Relaxed structures: Ti3GaN2

In Ti3GaN2, every Ga atom was replaced by Al or In. Each began in the structure of Ti3GaN2, and the atoms and the lattice relaxed within its symmetry.

Ti3GaN2 (P63/mmc), relaxed in r2SCAN+D3(BJ):
{"group": "P6_3/mmc", "cell": {"a": 2.982, "c": 18.035}, "sites": [["Ga", "2b", 0, 0, 0.25], ["N", "4f", "1/3", "2/3", 0.5687], ["Ti", "2a", 0, 0, 0], ["Ti", "4f", "1/3", "2/3", 0.1313]]}

Ti3AlN2 (P63/mmc), relaxed in r2SCAN+D3(BJ):
{"group": "P6_3/mmc", "cell": {"a": 2.964, "c": 18.406}, "sites": [["Al", "2b", 0, 0, 0.25], ["N", "4f", "1/3", "2/3", 0.5673], ["Ti", "2a", 0, 0, 0], ["Ti", "4f", "1/3", "2/3", 0.1298]]}

Ti3AlN2 (P63/mmc), held on the lattice of Ti3GaN2, relaxed in r2SCAN:
{"group": "P6_3/mmc", "cell": {"a": 2.998, "c": 18.117}, "sites": [["Al", "2b", 0, 0, 0.25], ["N", "4f", "1/3", "2/3", 0.5677], ["Ti", "2a", 0, 0, 0], ["Ti", "4f", "1/3", "2/3", 0.1297]]}

Ti3AlN2 (P63/mmc), held on the lattice of Ti3GaN2, relaxed in PBEsol:
{"group": "P6_3/mmc", "cell": {"a": 2.983, "c": 17.977}, "sites": [["Al", "2b", 0, 0, 0.25], ["N", "4f", "1/3", "2/3", 0.568], ["Ti", "2a", 0, 0, 0], ["Ti", "4f", "1/3", "2/3", 0.1289]]}

Ti3AlN2 (P63/mmc), held on the lattice of Ti3GaN2, relaxed in r2SCAN+D3(BJ):
{"group": "P6_3/mmc", "cell": {"a": 2.982, "c": 18.035}, "sites": [["Al", "2b", 0, 0, 0.25], ["N", "4f", "1/3", "2/3", 0.5678], ["Ti", "2a", 0, 0, 0], ["Ti", "4f", "1/3", "2/3", 0.1302]]}
